Computed properties of SrCaNi3 (P3m1)

The starting structure is a calculated one from the Open Quantum Materials Database.

Method
VASP relaxed the cell in r2SCAN, with PBE PAW potentials (Ca_sv, Ni, Sr_sv), a 450 eV cutoff, Gaussian smearing of 0.1 eV. That geometry also served for the hybrid HSE06 (VASP). A copy was also relaxed with PBEsol (Quantum ESPRESSO) and the machine-learned potential PET-OMat-S.

Computing times, on virtual CPUs of a shared Intel Xeon server
Method | k-points | One run
r2SCAN (VASP) | 10×10×5 | not given
r2SCAN (GPAW) | 10×10×5 | 3.6 min on 8 CPUs
PBEsol (Quantum ESPRESSO) | 10×10×5 | not given
TASK (VASP) | 10×10×5 | not given
HSE06 (VASP) | 10×10×6 | not given
PET-OMat-S | n/a | under 1 s on 1 CPU
One run is the wall time to compute the 5-atom cell from scratch, at fixed geometry with those k-points, plus any analysis of its bands, orbitals and charges, which differs between methods. HSE06 (VASP) takes its exact exchange from every second k-point along each axis.

The properties listed below are for a state with no moment on Ni. HSE06 tends to make a metal's bands too wide and its moments too large, so a GGA is often nearer to measurement. The density of states is a broadened average over interpolated bands, and can be 20% or more from the value at the Fermi level itself.

Properties
Property | Method and value
Formation energy (eV/atom) | r2SCAN gives −0.072, PBEsol gives −0.085, PET-OMat-S gives −0.099
Volume per atom (Å³) | r2SCAN gives 23.57, PBEsol gives 22.91, PET-OMat-S gives 23.42
Bulk modulus (GPa) | PET-OMat-S gives 38
Density of states at E_F (states/eV per atom) | r2SCAN gives 0.82, HSE06 gives 0.37, PBEsol gives 0.87
Shear modulus (GPa) | PET-OMat-S gives 18
Highest phonon at Γ (cm⁻¹) | PET-OMat-S gives 269

It has no band gap in r2SCAN, and the states at the Fermi level are mainly Ni d. It has none in HSE06 either.

Stability
At 0 K, PBEsol in the program VASP finds no imaginary vibration at the zone centre.

Structure
The crystal is trigonal (P3m1). Its primitive cell in POSCAR format:
SrCaNi3
1.0
4.0323 0 0
-2.0162 3.4921 0
0 0 8.3694
Ca Ni Sr
1 3 1
Direct
0.3333 0.6667 0.4372
0 0 0.6643
0.3333 0.6667 0.7505
0.6667 0.3333 0.7051
0 0 0.9973